Relaxed structures: SiGe

One point defect at a time was put into SiGe: Si vacancy; Ge-on-Si antisite. The perfect cell has 36 atoms. Its lattice was held, and the atoms relaxed.

A neutral Si vacancy in SiGe (P3m1), 36-atom cell, relaxed in r2SCAN (VASP):
{"group": "R3m", "cell": {"a": 11.718, "c": 19.356}, "sites": [["Ge", "9b", 0.21, 0.105, 0.9568], ["Ge", "9b", 0.2179, 0.109, 0.1554], ["Ge", "9b", 0.2211, 0.1105, 0.2849], ["Ge", "9b", 0.2211, 0.1106, 0.6189], ["Ge", "9b", 0.2212, 0.1106, 0.8281], ["Ge", "9b", 0.222, 0.111, 0.4919], ["Si", "3a", 0, 0, 0.1047], ["Si", "3a", 0, 0, 0.3275], ["Si", "3a", 0, 0, 0.4499], ["Si", "3a", 0, 0, 0.6619], ["Si", "3a", 0, 0, 0.7838], ["Si", "18c", 0.0002, 0.3312, 0.9946], ["Si", "18c", 0.0008, 0.3335, 0.4503]]}

A neutral Si vacancy in SiGe (P3m1), 36-atom cell, relaxed in PBEsol (GPAW):
{"group": "R3m", "cell": {"a": 11.745, "c": 19.373}, "sites": [["Ge", "9b", 0.2007, 0.1003, 0.9599], ["Ge", "9b", 0.2152, 0.1076, 0.1539], ["Ge", "9b", 0.2203, 0.1102, 0.83], ["Ge", "9b", 0.2206, 0.1103, 0.2841], ["Ge", "9b", 0.221, 0.1105, 0.6191], ["Ge", "9b", 0.2221, 0.1111, 0.4921], ["Si", "3a", 0, 0, 0.0955], ["Si", "3a", 0, 0, 0.3277], ["Si", "3a", 0, 0, 0.45], ["Si", "3a", 0, 0, 0.6623], ["Si", "3a", 0, 0, 0.784], ["Si", "18c", 0.0001, 0.3304, 0.9945], ["Si", "18c", 0.0013, 0.3337, 0.4504]]}

A neutral Ge-on-Si antisite in SiGe (P3m1), 36-atom cell, relaxed in r2SCAN (VASP):
{"group": "R3m", "cell": {"a": 11.718, "c": 19.356}, "sites": [["Ge", "3a", 0, 0, 0.9948], ["Ge", "9b", 0.2206, 0.4412, 0.6185], ["Ge", "9b", 0.222, 0.444, 0.8256], ["Ge", "9b", 0.222, 0.4441, 0.4914], ["Ge", "9b", 0.2221, 0.4441, 0.9528], ["Ge", "9b", 0.2222, 0.4444, 0.2859], ["Ge", "9b", 0.2222, 0.4444, 0.1585], ["Si", "3a", 0, 0, 0.1187], ["Si", "3a", 0, 0, 0.3278], ["Si", "3a", 0, 0, 0.45], ["Si", "3a", 0, 0, 0.6612], ["Si", "3a", 0, 0, 0.7834], ["Si", "18c", 0.0001, 0.3332, 0.1165], ["Si", "18c", 0.0004, 0.3334, 0.3278]]}

A neutral Ge-on-Si antisite in SiGe (P3m1), 36-atom cell, relaxed in PBEsol (GPAW):
{"group": "R3m", "cell": {"a": 11.745, "c": 19.373}, "sites": [["Ge", "3a", 0, 0, 0.9947], ["Ge", "9b", 0.2206, 0.4412, 0.6185], ["Ge", "9b", 0.2219, 0.4439, 0.8256], ["Ge", "9b", 0.222, 0.444, 0.4913], ["Ge", "9b", 0.2221, 0.4441, 0.9529], ["Ge", "9b", 0.2222, 0.4444, 0.286], ["Ge", "9b", 0.2222, 0.1111, 0.4918], ["Si", "3a", 0, 0, 0.1188], ["Si", "3a", 0, 0, 0.3278], ["Si", "3a", 0, 0, 0.4499], ["Si", "3a", 0, 0, 0.6612], ["Si", "3a", 0, 0, 0.7834], ["Si", "18c", 0.0001, 0.3332, 0.1165], ["Si", "18c", 0.0004, 0.3334, 0.3278]]}
